Relaxed structures: Li2CuSn

In Li2CuSn, every Li atom was replaced by Mg or Sc. Each began in the structure of Li2CuSn, and the atoms and the lattice relaxed within its symmetry.

Sc2CuSn (F-43m), unstable to distortion according to a learned potential, relaxed in r2SCAN (GPAW):
{"group": "F-43m", "cell": {"a": 6.829}, "sites": [["Cu", "4d", 0.25, 0.25, 0.75], ["Sc", "4b", 0, 0, 0.5], ["Sc", "4c", 0.25, 0.25, 0.25], ["Sn", "4a", 0, 0, 0]]}

Mg2CuSn (F-43m), held on the lattice of Li2CuSn, relaxed in PBEsol (VASP):
{"group": "F-43m", "cell": {"a": 6.215}, "sites": [["Cu", "4d", 0.25, 0.25, 0.75], ["Mg", "4b", 0, 0, 0.5], ["Mg", "4c", 0.25, 0.25, 0.25], ["Sn", "4a", 0, 0, 0]]}
